Relaxed structures: In3GaSb4

In In3GaSb4, one Ga atom in 4 was replaced by Sn or Hf. All runs used one cell of 32 atoms, in which the atoms and the lattice relaxed.

Sn substituting for Ga in In3GaSb4 (P-43m), 1 in 4, relaxed in PBEsol (VASP):
{"group": "I-43m", "cell": {"a": 12.927}, "sites": [["Ga", "6b", 0, 0, 0.5], ["In", "24g", 0.0019, 0.2526, 0.2526], ["Sb", "8c", 0.1283, 0.1283, 0.8717], ["Sb", "24g", 0.1198, 0.1198, 0.3796], ["Sn", "2a", 0, 0, 0]]}

Hf substituting for Ga in In3GaSb4 (P-43m), 1 in 4, spin-polarized, relaxed in PBEsol (VASP):
{"group": "I-43m", "cell": {"a": 12.904}, "sites": [["Ga", "6b", 0, 0, 0.5], ["Hf", "2a", 0, 0, 0], ["In", "24g", 0.0003, 0.2525, 0.2525], ["Sb", "8c", 0.1247, 0.1247, 0.8753], ["Sb", "24g", 0.1194, 0.1194, 0.379]]}
